Relaxed structures: TiPdAgGa

In TiPdAgGa, every Ga atom was replaced by Al, Si or In. Each began in the structure of TiPdAgGa, and the atoms and the lattice relaxed within its symmetry.

TiPdAgAl (F-43m), held on the lattice of TiPdAgGa, relaxed in PBEsol (VASP):
{"group": "F-43m", "cell": {"a": 6.244}, "sites": [["Ag", "4c", 0.25, 0.25, 0.25], ["Al", "4d", 0.25, 0.25, 0.75], ["Pd", "4b", 0, 0, 0.5], ["Ti", "4a", 0, 0, 0]]}
